Relaxed structures: Rb3AuO2

In Rb3AuO2, one Au atom in 4 was replaced by Zn, Ag or Cd. All runs used one cell of 24 atoms, in which the atoms and the lattice relaxed.

Zn substituting for Au in Rb3AuO2 (R-3c), 1 in 4, relaxed in PBE (VASP):
{"group": "R-3", "cell": {"a": 8.484, "c": 31.155}, "sites": [["Au", "3b", 0, 0, 0.5], ["Au", "6c", 0, 0, 0.2486], ["O", "6c", 0, 0, 0.0584], ["O", "6c", 0, 0, 0.1831], ["O", "6c", 0, 0, 0.3141], ["O", "6c", 0, 0, 0.4347], ["Rb", "18f", 0.0008, 0.7389, 0.1248], ["Rb", "18f", 0.0101, 0.2611, 0.3756], ["Zn", "3a", 0, 0, 0]]}

Ag substituting for Au in Rb3AuO2 (R-3c), 1 in 4, relaxed in PBE (VASP):
{"group": "R-3", "cell": {"a": 8.338, "c": 31.433}, "sites": [["Ag", "3a", 0, 0, 0], ["Au", "3b", 0, 0, 0.5], ["Au", "6c", 0, 0, 0.2503], ["O", "6c", 0, 0, 0.0648], ["O", "6c", 0, 0, 0.1858], ["O", "6c", 0, 0, 0.315], ["O", "6c", 0, 0, 0.4354], ["Rb", "18f", 0.0002, 0.261, 0.3754], ["Rb", "18f", 0.0004, 0.2603, 0.875]]}

Cd substituting for Au in Rb3AuO2 (R-3c), 1 in 4, spin-polarized, relaxed in PBE (VASP):
{"group": "R-3", "cell": {"a": 8.476, "c": 31.556}, "sites": [["Au", "3b", 0, 0, 0.5], ["Au", "6c", 0, 0, 0.25], ["Cd", "3a", 0, 0, 0], ["O", "6c", 0, 0, 0.0667], ["O", "6c", 0, 0, 0.1856], ["O", "6c", 0, 0, 0.3147], ["O", "6c", 0, 0, 0.4356], ["Rb", "18f", 0.0001, 0.2599, 0.8741], ["Rb", "18f", 0.0157, 0.2617, 0.377]]}
